Cr4CoRh (Pmma)

Cr4CoRh was built from Cr2Rh (Fd-3m) by making a 2 + 2 superlattice of Rh and Co (001) planes.

Method
Structure relaxed by r2SCAN in our DFT code. Also run on that structure: LDA+SOC (VASP). Relaxed separately: PBEsol (our DFT code) and the machine-learned potential PET-OMat-S.

Computing times, on virtual CPUs of a shared AMD EPYC server
Method | k-points | One run
r2SCAN (our DFT code) | 7×7×5 | 3.5 min on 2 CPUs
PBEsol (our DFT code) | 7×7×5 | 2.6 min on 2 CPUs
LDA+SOC (VASP) | 7×7×5 | not given
TM (VASP) | 7×7×5 | not given
PET-OMat-S | n/a | under 1 s on 1 CPU
PBEsol+DMFT (w2dynamics) | 8×8×6 | not given
One run is the wall time to compute the 12-atom cell from scratch, at fixed geometry with those k-points, plus any analysis of its bands, orbitals and charges, which differs between methods. DMFT's k-points and times are for primitive cells, which can have fewer atoms, and one run covers its bands and all the iterations of its loop.

r2SCAN tends to overstate a metal's moments. The density of states is a broadened average over interpolated bands, and can be 20% or more from the value at the Fermi level itself. The spins were started parallel, and another order may lie lower.

Structure
The crystal is orthorhombic (Pmma). Its primitive cell in extended XYZ format, in Å:
12
Lattice="4.6719 0 0 0 4.644 0 0 0 6.5702" pbc="T T T"
Cr 1.168 2.322 0.821
Cr 3.504 0 4.106
Cr 0 1.135 2.441
Cr 2.336 3.509 5.772
Cr 3.504 2.322 0.821
Cr 1.168 0 4.106
Cr 0 3.509 2.441
Cr 2.336 1.135 5.772
Co 0 0 6.554
Co 2.336 0 1.659
Rh 2.336 2.322 3.264
Rh 0 2.322 4.949

Stability
At 0 K, PET-OMat-S finds no imaginary vibration in a supercell of 48 atoms. In r2SCAN it is unstable against its elements.

Properties
Property | Method and value
Formation energy (eV/atom) | PBEsol gives 0.121, PET-OMat-S gives 0.130
Spin moment per atom (μB) | PBEsol gives 0.04, LDA+SOC gives 0.00
Volume per atom (Å³) | PBEsol gives 11.54, PET-OMat-S gives 12.00
Bulk modulus (GPa) | PET-OMat-S gives 228
Density of states within 0.4 eV of E_F (states/eV per atom) | PBEsol gives 0.99, LDA+SOC gives 1.05

The hybrid HSE06 in our DFT code has no result, as its electronic state failed the program's own checks. The hybrid HISS in our DFT code has no result, as its electronic state failed the program's own checks. Dynamical mean-field theory (PBEsol+DMFT in w2dynamics; U = 7.3 eV and J = 0.88 eV on Co d; U = 4.5 eV and J = 0.7 eV on Cr d; U = 4.5 eV and J = 0.67 eV on Rh d) describes the paramagnet at 600 K. Such results depend on U and J. The paramagnet is a Fermi liquid. It has a mass enhancement of 1.4 and no large unscreened d moment.